Relaxed structures: Cr4Ga

Superlattices of Cr4Ga and Cr4In were built with (001) interfaces. Each has n planes of Ga and then n of In, and n was varied. Each stands free: its atoms and lattice relaxed, so the two kinds of layer share one in-plane lattice. The two pure crystals are given unstrained, in the same structure.

Cr4Ga (I4/m), relaxed in LDA (Quantum ESPRESSO):
{"group": "I4/m", "cell": {"a": 6.305, "c": 2.847}, "sites": [["Cr", "8h", 0.1114, 0.6879, 0.5], ["Ga", "2a", 0, 0, 0]]}

Cr4Ga (I4/m), relaxed in r2SCAN-L (VASP):
{"group": "I4/m", "cell": {"a": 6.383, "c": 2.884}, "sites": [["Cr", "8h", 0.1117, 0.6875, 0.5], ["Ga", "2a", 0, 0, 0]]}

Cr8InGa (P4/m), 1 + 1 superlattice, not the ground state, relaxed in PBEsol (GPAW) (doubtful):
{"group": "P4/m", "cell": {"a": 6.5, "c": 2.901}, "sites": [["Cr", "4j", 0.1909, 0.3944, 0], ["Cr", "4k", 0.1172, 0.6743, 0.5], ["Ga", "1d", 0.5, 0.5, 0.5], ["In", "1a", 0, 0, 0]]}

Cr8InGa (P4/m), 1 + 1 superlattice, not the ground state, relaxed in LDA (Quantum ESPRESSO) (doubtful):
{"group": "P4/m", "cell": {"a": 6.431, "c": 2.875}, "sites": [["Cr", "4j", 0.1913, 0.3947, 0], ["Cr", "4k", 0.1182, 0.6737, 0.5], ["Ga", "1d", 0.5, 0.5, 0.5], ["In", "1a", 0, 0, 0]]}

Cr8InGa (P4/m), 1 + 1 superlattice, not the ground state, relaxed in r2SCAN-L (VASP) (doubtful):
{"group": "P4/m", "cell": {"a": 6.525, "c": 2.915}, "sites": [["Cr", "4j", 0.1908, 0.3957, 0], ["Cr", "4k", 0.1188, 0.6725, 0.5], ["Ga", "1d", 0.5, 0.5, 0.5], ["In", "1a", 0, 0, 0]]}

Cr8InGa (P4/n), 2 + 2 superlattice, relaxed in PBEsol (GPAW):
{"group": "P4/n", "origin": 2, "cell": {"a": 6.502, "c": 5.795}, "sites": [["Cr", "8g", 0.0665, 0.8586, 0.1294], ["Cr", "8g", 0.0678, 0.8634, 0.6217], ["Ga", "2c", 0.25, 0.25, 0.6247], ["In", "2c", 0.25, 0.25, 0.1259]]}

Cr8InGa (P4/n), 2 + 2 superlattice, relaxed in r2SCAN-L (VASP):
{"group": "P4/n", "origin": 2, "cell": {"a": 6.528, "c": 5.823}, "sites": [["Cr", "8g", 0.0669, 0.8581, 0.1305], ["Cr", "8g", 0.0692, 0.8642, 0.6223], ["Ga", "2c", 0.25, 0.25, 0.6227], ["In", "2c", 0.25, 0.25, 0.1257]]}

Cr4In (I4/m), not the ground state, relaxed in r2SCAN-L (VASP) (doubtful):
{"group": "I4/m", "cell": {"a": 6.669, "c": 2.934}, "sites": [["Cr", "8h", 0.1104, 0.6758, 0.5], ["In", "2a", 0, 0, 0]]}
